Relaxed structures: Ga5AlP4As2

Films of Ga5AlP4As2 with (010) faces were cut to different thicknesses. Each has the bulk's composition, and bare surfaces. Indices refer to the conventional cell of the ordered crystal (Cm). The in-plane lattice was held at the bulk's, and all atoms relaxed.

Ga5AlP4As2 (Cm), relaxed in HSE06:
{"group": "Cm", "cell": {"a": 6.78, "b": 11.748, "c": 6.782, "beta": 109.45}, "sites": [["Al", "2a", 0.1725, 0, 0.495], ["As", "4b", 0.0422, 0.1669, 0.625], ["Ga", "2a", 0.1662, 0.5, 0.999], ["Ga", "4b", 0.1616, 0.3378, 0.4952], ["Ga", "4b", 0.1689, 0.1671, 0.0076], ["P", "2a", 0.0412, 0, 0.1248], ["P", "2a", 0.0415, 0.5, 0.6255], ["P", "4b", 0.0416, 0.3345, 0.1251]]}

The (010) surface of Ga5AlP4As2 (Cm), 5.8 Å film, relaxed in HSE06:
12
Lattice="6.7809 -0.0002 0 -2.2563 6.3937 0 0 0 16.9164" pbc="T T F"
As 1.528 2.917 6.231
P 3.762 6.133 6.352
Ga -0.614 2 6.877
Ga 1.68 5.242 6.877
Al 2.481 2.242 8.458
P 4.741 3.038 8.458
Ga 4.734 5.446 8.458
P 0.226 6.241 8.458
Ga -0.614 2 10.039
Ga 1.68 5.242 10.039
P 3.762 6.133 10.564
As 1.528 2.917 10.685

The (010) surface of Ga5AlP4As2 (Cm), 5.8 Å film, relaxed in PBEsol:
12
Lattice="6.7553 0.0001 0 -2.2475 6.3677 0 0 0 16.9164" pbc="T T F"
As 1.525 2.903 6.22
P 3.756 6.103 6.349
Ga -0.606 1.988 6.896
Ga 1.68 5.217 6.896
Al 2.453 2.247 8.458
P 4.717 3.033 8.458
Ga 4.706 5.432 8.458
P 0.217 6.219 8.458
Ga -0.606 1.988 10.02
Ga 1.68 5.217 10.02
P 3.756 6.103 10.568
As 1.525 2.903 10.696

The (010) surface of Ga5AlP4As2 (Cm), 5.8 Å film, relaxed in r2SCAN:
12
Lattice="6.7678 -0.001 0 -2.2528 6.3755 0 0 0 16.9164" pbc="T T F"
As 1.522 2.91 6.232
P 3.753 6.115 6.355
Ga -0.611 1.994 6.88
Ga 1.677 5.225 6.88
Al 2.476 2.236 8.458
P 4.734 3.029 8.458
Ga 4.724 5.43 8.458
P 0.225 6.22 8.458
Ga -0.611 1.994 10.037
Ga 1.677 5.225 10.037
P 3.753 6.115 10.562
As 1.522 2.91 10.684

The (010) surface of Ga5AlP4As2 (Cm), 11.7 Å film, relaxed in HSE06:
24
Lattice="6.7809 -0.0002 0 -2.2563 6.3937 0 0 0 22.7662" pbc="T T F"
As 1.559 2.891 6.179
P 3.807 6.105 6.38
Ga -0.524 1.953 6.97
Ga 1.758 5.171 6.953
Al 2.594 2.161 8.301
Ga 4.833 5.38 8.398
P 4.813 2.99 8.484
P 0.299 6.188 8.459
As 1.453 2.965 10.343
Ga 5.912 2.161 10.446
Ga 1.462 5.413 10.399
P 3.71 6.172 10.374
Ga 4.784 5.358 12.32
Ga 2.59 2.216 12.368
P 4.838 2.975 12.392
As 0.325 6.162 12.423
P 1.427 2.991 14.307
P 3.685 6.187 14.282
Ga 5.961 2.183 14.369
Al 1.466 5.358 14.466
Ga 2.886 1.975 15.813
Ga -1.653 5.149 15.796
P 4.936 2.908 16.386
As 0.431 6.088 16.588

The (010) surface of Ga5AlP4As2 (Cm), 11.7 Å film, relaxed in PBEsol:
24
Lattice="6.7553 0.0001 0 -2.2475 6.3677 0 0 0 22.7662" pbc="T T F"
As 1.554 2.878 6.177
P 3.801 6.076 6.4
Ga -0.512 1.941 7.006
Ga 1.759 5.142 6.989
Al 2.579 2.156 8.304
Ga 4.812 5.361 8.418
P 4.794 2.983 8.5
P 0.293 6.162 8.473
As 1.444 2.954 10.346
Ga 1.455 5.393 10.402
P 3.693 6.15 10.379
Ga 5.886 2.154 10.451
Ga 4.763 5.338 12.315
Ga 2.579 2.21 12.364
P 4.817 2.966 12.387
As 0.32 6.138 12.42
Ga 5.936 2.177 14.348
P 1.417 2.978 14.293
P 3.67 6.167 14.267
Al 1.455 5.34 14.462
Ga 2.883 1.958 15.778
Ga -1.636 5.125 15.76
P 4.924 2.892 16.366
As 0.431 6.062 16.589

The (010) surface of Ga5AlP4As2 (Cm), 11.7 Å film, relaxed in r2SCAN:
24
Lattice="6.7678 -0.001 0 -2.2528 6.3755 0 0 0 22.7662" pbc="T T F"
As 1.553 2.884 6.187
P 3.8 6.086 6.393
Ga -0.523 1.947 6.976
Ga 1.754 5.156 6.959
Al 2.588 2.155 8.308
Ga 4.823 5.364 8.408
P 4.806 2.981 8.488
P 0.297 6.167 8.462
As 1.449 2.957 10.349
Ga 5.901 2.155 10.448
Ga 1.458 5.397 10.399
P 3.701 6.154 10.379
Ga 4.775 5.343 12.319
Ga 2.584 2.21 12.367
P 4.827 2.966 12.388
As 0.323 6.144 12.417
P 1.424 2.979 14.304
P 3.68 6.169 14.279
Ga 5.95 2.176 14.359
Al 1.462 5.343 14.458
Ga 2.88 1.968 15.807
Ga -1.649 5.135 15.791
P 4.926 2.898 16.374
As 0.427 6.072 16.579

The (010) surface of Ga5AlP4As2 (Cm), 17.5 Å film, relaxed in HSE06:
36
Lattice="6.7809 -0.0002 0 -2.2563 6.3937 0 0 0 28.616" pbc="T T F"
As 1.582 2.872 6.167
P 3.834 6.09 6.377
Ga 1.78 5.155 6.928
Ga -0.503 1.939 6.963
Al 2.614 2.147 8.293
Ga 4.853 5.366 8.399
P 0.32 6.174 8.425
P 4.834 2.975 8.48
As 1.479 2.947 10.341
Ga 5.938 2.144 10.437
Ga 1.489 5.394 10.351
P 3.735 6.154 10.382
Ga 4.805 5.346 12.346
Ga 2.609 2.198 12.379
P 4.85 2.966 12.379
As 0.334 6.155 12.351
Ga 5.992 2.162 14.308
P 1.463 2.958 14.308
Al 1.516 5.319 14.308
P 3.728 6.161 14.308
Ga 2.609 2.198 16.237
P 4.85 2.966 16.237
Ga 4.805 5.346 16.27
As 0.334 6.155 16.265
Ga 5.938 2.144 18.179
P 3.735 6.154 18.234
As 1.479 2.947 18.275
Ga 1.489 5.394 18.265
P 4.834 2.975 20.136
Ga 4.853 5.366 20.217
P 0.32 6.174 20.191
Al 2.614 2.147 20.323
Ga -0.503 1.939 21.653
Ga 1.78 5.155 21.688
P 3.834 6.09 22.239
As 1.582 2.872 22.449

The (010) surface of Ga5AlP4As2 (Cm), 17.5 Å film, relaxed in PBEsol:
36
Lattice="6.7553 0.0001 0 -2.2475 6.3677 0 0 0 28.616" pbc="T T F"
As 1.577 2.857 6.178
P 3.829 6.061 6.41
Ga -0.49 1.928 7.013
Ga 1.783 5.124 6.973
Al 2.599 2.143 8.31
Ga 4.833 5.348 8.433
P 0.315 6.147 8.448
P 4.816 2.969 8.51
As 1.471 2.936 10.357
Ga 1.483 5.374 10.361
P 3.718 6.132 10.401
Ga 5.913 2.137 10.458
Ga 2.598 2.191 12.387
P 4.829 2.956 12.391
Ga 4.784 5.326 12.354
As 0.33 6.131 12.353
Ga 5.969 2.155 14.308
P 1.456 2.94 14.308
Al 1.512 5.297 14.308
P 3.718 6.141 14.308
Ga 2.598 2.191 16.229
P 4.829 2.956 16.225
Ga 4.784 5.326 16.262
As 0.33 6.131 16.263
Ga 5.913 2.137 18.158
P 3.718 6.132 18.215
As 1.471 2.936 18.259
Ga 1.483 5.374 18.255
P 4.816 2.969 20.106
Ga 4.833 5.348 20.183
P 0.315 6.147 20.168
Al 2.599 2.143 20.306
Ga -0.49 1.928 21.603
Ga 1.783 5.124 21.643
P 3.829 6.061 22.206
As 1.577 2.857 22.438

The (010) surface of Ga5AlP4As2 (Cm), 17.5 Å film, relaxed in r2SCAN:
36
Lattice="6.7678 -0.001 0 -2.2528 6.3755 0 0 0 28.616" pbc="T T F"
As 1.576 2.865 6.181
P 3.826 6.071 6.395
Ga 1.777 5.139 6.94
Ga -0.501 1.934 6.975
Al 2.608 2.141 8.306
Ga 4.844 5.35 8.414
P 0.319 6.152 8.435
P 4.828 2.966 8.49
Ga 5.927 2.138 10.446
As 1.475 2.939 10.352
Ga 1.485 5.378 10.357
P 3.726 6.136 10.391
Ga 4.796 5.332 12.35
Ga 2.603 2.191 12.383
P 4.839 2.957 12.383
As 0.332 6.138 12.352
Ga 5.981 2.156 14.308
P 1.46 2.947 14.308
Al 1.511 5.305 14.308
P 3.722 6.144 14.308
Ga 2.603 2.191 16.233
P 4.839 2.957 16.233
Ga 4.796 5.332 16.266
As 0.332 6.138 16.265
Ga 5.927 2.138 18.17
P 3.726 6.136 18.225
As 1.475 2.939 18.264
Ga 1.485 5.378 18.259
P 4.828 2.966 20.126
Ga 4.844 5.35 20.202
P 0.319 6.152 20.181
Al 2.608 2.141 20.31
Ga -0.501 1.934 21.641
Ga 1.777 5.139 21.676
P 3.826 6.071 22.222
As 1.576 2.865 22.435
